Computed properties of Mo3RuCo2Si3 (P3m1)

Mo3RuCo2Si3 was modelled from Mo3RuNi2Si3 (P3m1; itself made from NiSi2 by substitution) by replacing Ni by Co.

How was it computed?
We optimised the atoms and lattice with plane-wave PBE in VASP, keeping the symmetry. For comparison we relaxed it with the machine-learned potential PET-OMat-S.

Computing times, on virtual CPUs of a shared server
Method | k-points | One run
PBE (VASP) | 9×9×3 | 2.8 min on 1 CPU
PET-OMat-S | n/a | under 1 s on 1 CPU
One run is the wall time to compute the 9-atom cell from scratch, at fixed geometry with those k-points, plus any analysis of its bands, orbitals and charges, which differs between methods.

The density of states is a broadened average over interpolated bands, and can be 20% or more from the value at the Fermi level itself. The properties listed below are for a state with no moment on Co.

What does the calculation predict?
Property | PBE | PET-OMat-S
Formation energy (eV/atom) | −0.091 | −0.070
Volume per atom (Å³) | 15.07 | 15.07
Density of states at E_F (states/eV per atom) | 0.64 | n/a

It has no band gap in PBE, and the states at the Fermi level are mainly Mo d and Co d.

What is known of its stability?
At 0 K, PET-OMat-S finds it unstable against strain.

Where are the atoms?
The crystal is trigonal (P3m1). Its primitive cell in extended XYZ format, in Å:
9
Lattice="-1.9847 -3.4376 0 3.9695 0 0 0 0 9.9375" pbc="T T T"
Si 1.985 -1.146 5.83
Si 0 0 2.42
Si 1.985 -1.146 0.818
Co 0 0 0.043
Co 0 -2.292 6.599
Mo 0 -2.292 9.202
Mo 0 0 7.368
Mo 0 -2.292 4.16
Ru 1.985 -1.146 3.311